Relaxed structures: Ti5Ge2Si3

Hydrostatic pressure was applied to Ti5Ge2Si3. The atoms and the lattice relaxed at each pressure.

Ti5Ge2Si3 (P2/m), unstable to distortion according to a learned potential, relaxed in r2SCAN (VASP):
{"group": "P2/m", "cell": {"a": 6.757, "b": 2.783, "c": 8.163, "beta": 104.32}, "sites": [["Ge", "2n", 0.2954, 0.5, 0.8963], ["Si", "1h", 0.5, 0.5, 0.5], ["Si", "2n", 0.1043, 0.5, 0.3017], ["Ti", "1a", 0, 0, 0], ["Ti", "2m", 0.199, 0, 0.5939], ["Ti", "2m", 0.3983, 0, 0.206]]}

Ti5Ge2Si3 (P2/m), at 1.5 GPa, relaxed in r2SCAN (VASP):
{"group": "P2/m", "cell": {"a": 6.733, "b": 2.772, "c": 8.138, "beta": 104.39}, "sites": [["Ge", "2n", 0.2953, 0.5, 0.8963], ["Si", "1h", 0.5, 0.5, 0.5], ["Si", "2n", 0.1044, 0.5, 0.3017], ["Ti", "1a", 0, 0, 0], ["Ti", "2m", 0.199, 0, 0.594], ["Ti", "2m", 0.3984, 0, 0.2058]]}

Ti5Ge2Si3 (P2/m), at 1.5 GPa, relaxed in PBEsol (Quantum ESPRESSO):
{"group": "P2/m", "cell": {"a": 6.687, "b": 2.755, "c": 8.067, "beta": 104.27}, "sites": [["Ge", "2n", 0.296, 0.5, 0.8967], ["Si", "1h", 0.5, 0.5, 0.5], ["Si", "2n", 0.1039, 0.5, 0.3013], ["Ti", "1a", 0, 0, 0], ["Ti", "2m", 0.1988, 0, 0.5941], ["Ti", "2m", 0.3985, 0, 0.2057]]}

Ti5Ge2Si3 (P2/m), at 3 GPa, relaxed in r2SCAN (VASP):
{"group": "P2/m", "cell": {"a": 6.711, "b": 2.762, "c": 8.115, "beta": 104.45}, "sites": [["Ge", "2n", 0.2954, 0.5, 0.8964], ["Si", "1h", 0.5, 0.5, 0.5], ["Si", "2n", 0.1045, 0.5, 0.3017], ["Ti", "1a", 0, 0, 0], ["Ti", "2m", 0.199, 0, 0.5941], ["Ti", "2m", 0.3984, 0, 0.2057]]}

Ti5Ge2Si3 (P2/m), at 3 GPa, relaxed in PBEsol (Quantum ESPRESSO):
{"group": "P2/m", "cell": {"a": 6.664, "b": 2.745, "c": 8.046, "beta": 104.31}, "sites": [["Ge", "2n", 0.2959, 0.5, 0.8966], ["Si", "1h", 0.5, 0.5, 0.5], ["Si", "2n", 0.104, 0.5, 0.3013], ["Ti", "1a", 0, 0, 0], ["Ti", "2m", 0.1987, 0, 0.5942], ["Ti", "2m", 0.3986, 0, 0.2055]]}

Ti5Ge2Si3 (P2/m), at 4.5 GPa, relaxed in r2SCAN (VASP):
{"group": "P2/m", "cell": {"a": 6.689, "b": 2.752, "c": 8.094, "beta": 104.51}, "sites": [["Ge", "2n", 0.2955, 0.5, 0.8964], ["Si", "1h", 0.5, 0.5, 0.5], ["Si", "2n", 0.1044, 0.5, 0.3017], ["Ti", "1a", 0, 0, 0], ["Ti", "2m", 0.199, 0, 0.5942], ["Ti", "2m", 0.3984, 0, 0.2056]]}

Ti5Ge2Si3 (P2/m), at 4.5 GPa, relaxed in PBEsol (Quantum ESPRESSO):
{"group": "P2/m", "cell": {"a": 6.643, "b": 2.735, "c": 8.024, "beta": 104.37}, "sites": [["Ge", "2n", 0.2959, 0.5, 0.8967], ["Si", "1h", 0.5, 0.5, 0.5], ["Si", "2n", 0.104, 0.5, 0.3013], ["Ti", "1a", 0, 0, 0], ["Ti", "2m", 0.1987, 0, 0.5943], ["Ti", "2m", 0.3986, 0, 0.2054]]}
